Relaxed structures: CaPdRuSi2

In CaPdRuSi2, every Pd atom was replaced by Ni, Cu, Zn or Au. Each began in the structure of CaPdRuSi2, and the atoms and the lattice relaxed within its symmetry.

CaPdRuSi2 (I-4m2), relaxed in PBEsol (our DFT code):
{"group": "I-4m2", "cell": {"a": 4.065, "c": 10.042}, "sites": [["Ca", "2a", 0, 0, 0], ["Pd", "2c", 0, 0.5, 0.25], ["Ru", "2d", 0, 0.5, 0.75], ["Si", "4e", 0, 0, 0.3758]]}

CaPdRuSi2 (I-4m2), relaxed in r2SCAN-L (VASP):
{"group": "I-4m2", "cell": {"a": 4.104, "c": 10.102}, "sites": [["Ca", "2a", 0, 0, 0], ["Pd", "2c", 0, 0.5, 0.25], ["Ru", "2d", 0, 0.5, 0.75], ["Si", "4e", 0, 0, 0.3763]]}

CaPdRuSi2 (I-4m2), relaxed in HISS (our DFT code):
{"group": "I-4m2", "cell": {"a": 4.078, "c": 10.005}, "sites": [["Ca", "2a", 0, 0, 0], ["Pd", "2c", 0, 0.5, 0.25], ["Ru", "2d", 0, 0.5, 0.75], ["Si", "4e", 0, 0, 0.3735]]}

CaPdRuSi2 (I-4m2), relaxed in HSE06 (our DFT code):
{"group": "I-4m2", "cell": {"a": 4.084, "c": 10.059}, "sites": [["Ca", "2a", 0, 0, 0], ["Pd", "2c", 0, 0.5, 0.25], ["Ru", "2d", 0, 0.5, 0.75], ["Si", "4e", 0, 0, 0.374]]}

CaNiRuSi2 (I-4m2), relaxed in r2SCAN-L (VASP):
{"group": "I-4m2", "cell": {"a": 3.983, "c": 10.075}, "sites": [["Ca", "2a", 0, 0, 0], ["Ni", "2c", 0, 0.5, 0.25], ["Ru", "2d", 0, 0.5, 0.75], ["Si", "4e", 0, 0, 0.3733]]}

CaCuRuSi2 (I-4m2), relaxed in r2SCAN-L (VASP):
{"group": "I-4m2", "cell": {"a": 4.025, "c": 10.135}, "sites": [["Ca", "2a", 0, 0, 0], ["Cu", "2c", 0, 0.5, 0.25], ["Ru", "2d", 0, 0.5, 0.75], ["Si", "4e", 0, 0, 0.3776]]}

CaZnRuSi2 (I-4m2), relaxed in PBEsol (our DFT code):
{"group": "I-4m2", "cell": {"a": 4.0, "c": 10.316}, "sites": [["Ca", "2a", 0, 0, 0], ["Ru", "2d", 0, 0.5, 0.75], ["Si", "4e", 0, 0, 0.3826], ["Zn", "2c", 0, 0.5, 0.25]]}

CaZnRuSi2 (I-4m2), relaxed in r2SCAN-L (VASP):
{"group": "I-4m2", "cell": {"a": 4.038, "c": 10.354}, "sites": [["Ca", "2a", 0, 0, 0], ["Ru", "2d", 0, 0.5, 0.75], ["Si", "4e", 0, 0, 0.3829], ["Zn", "2c", 0, 0.5, 0.25]]}

CaZnRuSi2 (I-4m2), relaxed in HSE06 (our DFT code):
{"group": "I-4m2", "cell": {"a": 4.025, "c": 10.377}, "sites": [["Ca", "2a", 0, 0, 0], ["Ru", "2d", 0, 0.5, 0.75], ["Si", "4e", 0, 0, 0.3825], ["Zn", "2c", 0, 0.5, 0.25]]}

CaAuRuSi2 (I-4m2), relaxed in PBEsol (our DFT code):
{"group": "I-4m2", "cell": {"a": 4.071, "c": 10.269}, "sites": [["Au", "2c", 0, 0.5, 0.25], ["Ca", "2a", 0, 0, 0], ["Ru", "2d", 0, 0.5, 0.75], ["Si", "4e", 0, 0, 0.3826]]}

CaAuRuSi2 (I-4m2), relaxed in r2SCAN-L (VASP):
{"group": "I-4m2", "cell": {"a": 4.12, "c": 10.3}, "sites": [["Au", "2c", 0, 0.5, 0.25], ["Ca", "2a", 0, 0, 0], ["Ru", "2d", 0, 0.5, 0.75], ["Si", "4e", 0, 0, 0.3832]]}

CaAuRuSi2 (I-4m2), relaxed in HISS (our DFT code):
{"group": "I-4m2", "cell": {"a": 4.056, "c": 10.332}, "sites": [["Au", "2c", 0, 0.5, 0.25], ["Ca", "2a", 0, 0, 0], ["Ru", "2d", 0, 0.5, 0.75], ["Si", "4e", 0, 0, 0.3826]]}

CaAuRuSi2 (I-4m2), relaxed in HSE06 (our DFT code):
{"group": "I-4m2", "cell": {"a": 4.069, "c": 10.368}, "sites": [["Au", "2c", 0, 0.5, 0.25], ["Ca", "2a", 0, 0, 0], ["Ru", "2d", 0, 0.5, 0.75], ["Si", "4e", 0, 0, 0.3825]]}

CaNiRuSi2 (I-4m2), held on the lattice of CaPdRuSi2, relaxed in r2SCAN (our DFT code):
{"group": "I-4m2", "cell": {"a": 4.091, "c": 10.093}, "sites": [["Ca", "2a", 0, 0, 0], ["Ni", "2c", 0, 0.5, 0.25], ["Ru", "2d", 0, 0.5, 0.75], ["Si", "4e", 0, 0, 0.369]]}

CaNiRuSi2 (I-4m2), held on the lattice of CaPdRuSi2, relaxed in PBEsol (our DFT code):
{"group": "I-4m2", "cell": {"a": 4.065, "c": 10.042}, "sites": [["Ca", "2a", 0, 0, 0], ["Ni", "2c", 0, 0.5, 0.25], ["Ru", "2d", 0, 0.5, 0.75], ["Si", "4e", 0, 0, 0.3704]]}

CaNiRuSi2 (I-4m2), held on the lattice of CaPdRuSi2, relaxed in r2SCAN-L (VASP):
{"group": "I-4m2", "cell": {"a": 4.103, "c": 10.103}, "sites": [["Ca", "2a", 0, 0, 0], ["Ni", "2c", 0, 0.5, 0.25], ["Ru", "2d", 0, 0.5, 0.75], ["Si", "4e", 0, 0, 0.3702]]}

CaNiRuSi2 (I-4m2), held on the lattice of CaPdRuSi2, relaxed in HSE06 (our DFT code):
{"group": "I-4m2", "cell": {"a": 4.085, "c": 10.057}, "sites": [["Ca", "2a", 0, 0, 0], ["Ni", "2c", 0, 0.5, 0.25], ["Ru", "2d", 0, 0.5, 0.75], ["Si", "4e", 0, 0, 0.3682]]}
